Relaxed structures: B2NP

In B2NP, every P atom was replaced by As or Sb. Each began in the structure of B2NP, and the atoms and the lattice relaxed within its symmetry.

B2NP (Cmm2), unstable to distortion according to a learned potential, relaxed in optB88-vdW (CP2K):
{"group": "Cmm2", "cell": {"a": 2.839, "b": 7.29, "c": 5.036}, "sites": [["B", "2a", 0, 0, 0.0386], ["B", "2b", 0, 0.5, 0.4577], ["N", "2b", 0, 0.5, 0.1677], ["P", "2a", 0, 0, 0.6694]]}

B2NAs (Cmm2), unstable to distortion according to a learned potential, relaxed in r2SCAN+D3(BJ) (VASP):
{"group": "Cmm2", "cell": {"a": 2.902, "b": 7.47, "c": 5.173}, "sites": [["As", "2a", 0, 0, 0.6714], ["B", "2a", 0, 0, 0.0466], ["B", "2b", 0, 0.5, 0.4474], ["N", "2b", 0, 0.5, 0.168]]}

B2NAs (Cmm2), unstable to distortion according to a learned potential, relaxed in optB88-vdW (CP2K):
{"group": "Cmm2", "cell": {"a": 2.923, "b": 7.488, "c": 5.203}, "sites": [["As", "2a", 0, 0, 0.6707], ["B", "2a", 0, 0, 0.0465], ["B", "2b", 0, 0.5, 0.4477], ["N", "2b", 0, 0.5, 0.1685]]}

B2NSb (Cmm2), unstable to distortion according to a learned potential, relaxed in r2SCAN+D3(BJ) (VASP):
{"group": "Cmm2", "cell": {"a": 2.945, "b": 7.48, "c": 5.653}, "sites": [["B", "2a", 0, 0, 0.0605], ["B", "2b", 0, 0.5, 0.4215], ["N", "2b", 0, 0.5, 0.1698], ["Sb", "2a", 0, 0, 0.6816]]}

B2NSb (Cmm2), unstable to distortion according to a learned potential, relaxed in PBE+D3(BJ) (GPAW):
{"group": "Cmm2", "cell": {"a": 2.918, "b": 7.161, "c": 5.667}, "sites": [["B", "2a", 0, 0, 0.0605], ["B", "2b", 0, 0.5, 0.4205], ["N", "2b", 0, 0.5, 0.169], ["Sb", "2a", 0, 0, 0.6834]]}

B2NSb (Cmm2), unstable to distortion according to a learned potential, relaxed in optB88-vdW (CP2K):
{"group": "Cmm2", "cell": {"a": 3.056, "b": 7.788, "c": 5.602}, "sites": [["B", "2a", 0, 0, 0.0599], ["B", "2b", 0, 0.5, 0.4271], ["N", "2b", 0, 0.5, 0.1707], ["Sb", "2a", 0, 0, 0.6757]]}

B2NAs (Cmm2), held on the lattice of B2NP, relaxed in r2SCAN+D3(BJ) (VASP):
{"group": "Cmm2", "cell": {"a": 2.822, "b": 7.262, "c": 5.021}, "sites": [["As", "2a", 0, 0, 0.6734], ["B", "2a", 0, 0, 0.0477], ["B", "2b", 0, 0.5, 0.447], ["N", "2b", 0, 0.5, 0.1653]]}

B2NAs (Cmm2), held on the lattice of B2NP, relaxed in optB88-vdW (CP2K):
{"group": "Cmm2", "cell": {"a": 2.839, "b": 7.29, "c": 5.036}, "sites": [["As", "2a", 0, 0, 0.6728], ["B", "2a", 0, 0, 0.0474], ["B", "2b", 0, 0.5, 0.4476], ["N", "2b", 0, 0.5, 0.1656]]}
